Relaxed structures: BaWO4

Films of BaWO4 with (001) faces were cut to different thicknesses. Each has the bulk's composition, and bare surfaces. Indices refer to the conventional cell of the ordered crystal (P21/m). The in-plane lattice was held at the bulk's, and all atoms relaxed.

BaWO4 (P21/m), relaxed in HSE06 (VASP):
{"group": "P2_1/m", "cell": {"a": 4.356, "b": 5.657, "c": 7.663, "beta": 105.05}, "sites": [["Ba", "2e", 0.3149, 0.25, 0.6771], ["O", "2a", 0, 0, 0], ["O", "2e", 0.4316, 0.75, 0.8333], ["O", "4f", 0.1846, 0.0234, 0.3505], ["W", "2e", 0.1673, 0.25, 0.1791]]}

BaWO4 (P21/m), relaxed in PBEsol (VASP):
{"group": "P2_1/m", "cell": {"a": 4.149, "b": 5.756, "c": 7.538, "beta": 105.05}, "sites": [["Ba", "2e", 0.3232, 0.25, 0.6891], ["O", "2a", 0, 0, 0], ["O", "2e", 0.4134, 0.75, 0.8327], ["O", "4f", 0.1884, 0.0249, 0.3593], ["W", "2e", 0.1577, 0.25, 0.1837]]}

The (001) surface of BaWO4 (P21/m), 7.3 Å film, relaxed in HSE06 (VASP):
12
Lattice="4.3565 0 0 0 5.6578 0 0 0 18.23" pbc="T T F"
O 2.147 0.084 6.533
O 2.147 2.745 6.533
Ba 0.073 4.243 7.196
W 2.394 1.414 7.702
O 4.191 1.414 7.875
O 2.057 0 9.115
O 2.057 2.829 9.115
O 4.279 4.243 10.355
W 1.719 4.243 10.528
Ba 4.04 1.414 11.034
O 1.966 2.913 11.697
O 1.966 5.574 11.697

The (001) surface of BaWO4 (P21/m), 7.3 Å film, relaxed in PBEsol (VASP):
12
Lattice="4.1486 0 0 0 5.7567 0 0 0 18.23" pbc="T T F"
O 2 0.085 6.508
O 2 2.794 6.508
Ba 0.001 4.317 7.331
W 2.196 1.439 7.674
O 4.039 1.439 7.875
O 1.958 0 9.115
O 1.958 2.878 9.115
O 4.027 4.317 10.356
W 1.721 4.317 10.556
Ba 3.916 1.439 10.899
O 1.917 2.963 11.723
O 1.917 5.672 11.723

The (001) surface of BaWO4 (P21/m), 7.3 Å film, relaxed in r2SCAN (VASP):
12
Lattice="4.2656 0 0 0 5.7426 0 0 0 18.23" pbc="T T F"
O 2.075 0.091 6.513
O 2.075 2.78 6.513
Ba 0.026 4.307 7.27
W 2.302 1.436 7.682
O 4.123 1.436 7.875
O 2.014 0 9.115
O 2.014 2.871 9.115
O 4.17 4.307 10.355
W 1.726 4.307 10.548
Ba 4.001 1.436 10.96
O 1.952 2.962 11.717
O 1.952 5.652 11.717

The (001) surface of BaWO4 (P21/m), 14.6 Å film, relaxed in HSE06 (VASP):
24
Lattice="4.3565 0 0 0 5.6578 0 0 0 25.5087" pbc="T T F"
O 2.164 0.082 6.466
O 2.164 2.747 6.466
Ba 0.08 4.243 7.1
W 2.42 1.414 7.631
O 4.206 1.414 7.769
O 2.057 2.841 9.036
O 2.057 5.646 9.036
O 4.294 4.243 10.252
W 1.719 4.243 10.37
Ba 4.102 1.414 11.445
O 1.981 2.963 11.645
O 1.981 5.524 11.645
O 4.189 0.134 13.864
O 4.189 2.695 13.864
Ba 2.068 4.243 14.064
W 0.094 1.414 15.139
O 1.875 1.414 15.256
O 4.113 0.012 16.473
O 4.113 2.817 16.473
O 1.963 4.243 17.74
W 3.749 4.243 17.877
Ba 1.733 1.414 18.409
O 4.005 2.911 19.043
O 4.005 5.576 19.043

The (001) surface of BaWO4 (P21/m), 14.6 Å film, relaxed in PBEsol (VASP):
24
Lattice="4.1486 0 0 0 5.7567 0 0 0 25.5087" pbc="T T F"
O 1.988 0.083 6.509
O 1.988 2.796 6.509
Ba 4.128 4.317 7.291
W 2.196 1.439 7.674
O 4.024 1.439 7.843
O 1.93 2.89 9.103
O 1.93 5.745 9.103
O 3.997 4.317 10.311
W 1.675 4.317 10.453
Ba 3.908 1.439 11.368
O 1.881 3.024 11.736
O 1.881 5.611 11.736
O 3.994 0.145 13.773
O 3.994 2.733 13.773
Ba 1.967 4.317 14.141
W 0.052 1.439 15.055
O 1.879 1.439 15.198
O 3.945 0.011 16.406
O 3.945 2.867 16.406
O 1.851 4.317 17.666
W 3.679 4.317 17.835
Ba 1.747 1.439 18.218
O 3.887 2.961 19
O 3.887 5.674 19

The (001) surface of BaWO4 (P21/m), 14.6 Å film, relaxed in r2SCAN (VASP):
24
Lattice="4.2656 0 0 0 5.7426 0 0 0 25.5087" pbc="T T F"
O 2.075 0.089 6.523
O 2.075 2.782 6.523
Ba 0.015 4.307 7.244
W 2.31 1.436 7.691
O 4.121 1.436 7.856
O 1.999 2.88 9.112
O 1.999 5.734 9.112
O 4.154 4.307 10.318
W 1.697 4.307 10.465
Ba 4.006 1.436 11.333
O 1.932 3.013 11.731
O 1.932 5.601 11.731
O 4.109 0.142 13.777
O 4.109 2.73 13.777
Ba 2.035 4.307 14.176
W 0.079 1.436 15.044
O 1.887 1.436 15.191
O 4.042 0.009 16.396
O 4.042 2.862 16.396
O 1.92 4.307 17.653
W 3.731 4.307 17.818
Ba 1.76 1.436 18.265
O 3.966 2.961 18.986
O 3.966 5.653 18.986

The (001) surface of BaWO4 (P21/m), 21.8 Å film, relaxed in HSE06 (VASP):
36
Lattice="4.3565 0 0 0 5.6578 0 0 0 32.7874" pbc="T T F"
O 2.174 0.082 6.395
O 2.174 2.746 6.395
Ba 0.09 4.243 7.028
W 2.429 1.414 7.561
O 4.216 1.414 7.698
O 2.067 2.841 8.966
O 2.067 5.645 8.966
O 4.306 4.243 10.185
W 1.731 4.243 10.301
Ba 4.116 1.414 11.38
O 1.994 2.963 11.575
O 1.994 5.524 11.575
O 4.209 0.132 13.798
O 4.209 2.697 13.798
Ba 2.086 4.243 13.993
W 0.123 1.414 15.067
O 1.895 1.414 15.154
O 4.113 0 16.394
O 4.113 2.829 16.394
O 1.975 4.243 17.634
W 3.746 4.243 17.72
Ba 1.783 1.414 18.795
O 4.017 2.961 18.989
O 4.017 5.525 18.989
O 1.875 0.134 21.212
O 1.875 2.695 21.212
Ba 4.11 4.243 21.408
W 2.138 1.414 22.487
O 3.92 1.414 22.602
O 1.803 0.012 23.822
O 1.803 2.817 23.822
O 4.011 4.243 25.089
W 1.441 4.243 25.226
Ba 3.78 1.414 25.759
O 1.696 2.911 26.392
O 1.696 5.575 26.392

The (001) surface of BaWO4 (P21/m), 21.8 Å film, relaxed in PBEsol (VASP):
36
Lattice="4.1486 0 0 0 5.7567 0 0 0 32.7874" pbc="T T F"
O 1.99 0.083 6.492
O 1.99 2.795 6.492
Ba 4.13 4.317 7.273
W 2.198 1.439 7.657
O 4.026 1.439 7.825
O 1.932 2.891 9.085
O 1.932 5.744 9.085
O 3.998 4.317 10.294
W 1.675 4.317 10.435
Ba 3.909 1.439 11.369
O 1.881 3.024 11.719
O 1.881 5.611 11.719
O 3.994 0.144 13.776
O 3.994 2.734 13.776
Ba 1.966 4.317 14.125
W 0.061 1.439 15.055
O 1.873 1.439 15.175
O 3.917 0 16.394
O 3.917 2.878 16.394
O 1.812 4.317 17.613
W 3.624 4.317 17.732
Ba 1.719 1.439 18.662
O 3.84 3.022 19.011
O 3.84 5.613 19.011
O 1.804 0.146 21.069
O 1.804 2.733 21.069
Ba 3.924 4.317 21.419
W 2.01 1.439 22.352
O 3.836 1.439 22.493
O 1.753 0.012 23.702
O 1.753 2.866 23.702
O 3.808 4.317 24.962
W 1.487 4.317 25.13
Ba 3.704 1.439 25.515
O 1.695 2.961 26.296
O 1.695 5.674 26.296

The (001) surface of BaWO4 (P21/m), 21.8 Å film, relaxed in r2SCAN (VASP):
36
Lattice="4.2656 0 0 0 5.7426 0 0 0 32.7874" pbc="T T F"
O 2.08 0.09 6.506
O 2.08 2.782 6.506
Ba 0.02 4.307 7.227
W 2.314 1.436 7.675
O 4.126 1.436 7.838
O 2.004 2.881 9.097
O 2.004 5.733 9.097
O 4.159 4.307 10.305
W 1.702 4.307 10.448
Ba 4.013 1.436 11.34
O 1.938 3.014 11.718
O 1.938 5.6 11.718
O 4.116 0.141 13.786
O 4.116 2.73 13.786
Ba 2.039 4.307 14.16
W 0.094 1.436 15.051
O 1.892 1.436 15.175
O 4.027 0 16.394
O 4.027 2.871 16.394
O 1.897 4.307 17.612
W 3.695 4.307 17.736
Ba 1.75 1.436 18.628
O 3.938 3.012 19.001
O 3.938 5.601 19.001
O 1.851 0.142 21.07
O 1.851 2.729 21.07
Ba 4.041 4.307 21.448
W 2.087 1.436 22.339
O 3.895 1.436 22.482
O 1.785 0.01 23.691
O 1.785 2.862 23.691
O 3.929 4.307 24.949
W 1.475 4.307 25.113
Ba 3.769 1.436 25.561
O 1.709 2.961 26.281
O 1.709 5.653 26.281
